Relaxed structures: Mn2Sn

In Mn2Sn, the spins of the Mn atoms were started parallel, alternating in sign from one plane of Mn to the next, or absent. The atoms, the lattice and the sizes of the moments relaxed in each state.

Mn2Sn (P63/mmc), spins ferromagnetic, relaxed in PBEsol (VASP):
{"group": "P6_3/mmc", "cell": {"a": 4.426, "c": 5.369}, "sites": [["Mn", "2a", 0, 0, 0], ["Mn", "2c", "1/3", "2/3", 0.25], ["Sn", "2d", "1/3", "2/3", 0.75]]}

Mn2Sn (P63/mmc), spins ferromagnetic, relaxed in r2SCAN (GPAW):
{"group": "P6_3/mmc", "cell": {"a": 4.562, "c": 5.548}, "sites": [["Mn", "2a", 0, 0, 0], ["Mn", "2c", "1/3", "2/3", 0.25], ["Sn", "2d", "1/3", "2/3", 0.75]]}

Mn2Sn (started in P63/mmc), spins alternating (11-20) planes, relaxed in PBEsol (VASP):
{"group": "Cmcm", "cell": {"a": 4.504, "b": 7.598, "c": 5.267}, "sites": [["Mn", "4a", 0, 0, 0], ["Mn", "4c", 0, 0.3132, 0.75], ["Sn", "4c", 0, 0.3454, 0.25]]}

Mn2Sn (P63/mmc), no spin, relaxed in PBEsol (VASP):
{"group": "P6_3/mmc", "cell": {"a": 4.349, "c": 4.996}, "sites": [["Mn", "2a", 0, 0, 0], ["Mn", "2c", "1/3", "2/3", 0.25], ["Sn", "2d", "1/3", "2/3", 0.75]]}

Mn2Sn (P63/mmc), no spin, relaxed in r2SCAN (GPAW):
{"group": "P6_3/mmc", "cell": {"a": 4.383, "c": 5.019}, "sites": [["Mn", "2a", 0, 0, 0], ["Mn", "2c", "1/3", "2/3", 0.25], ["Sn", "2d", "1/3", "2/3", 0.75]]}
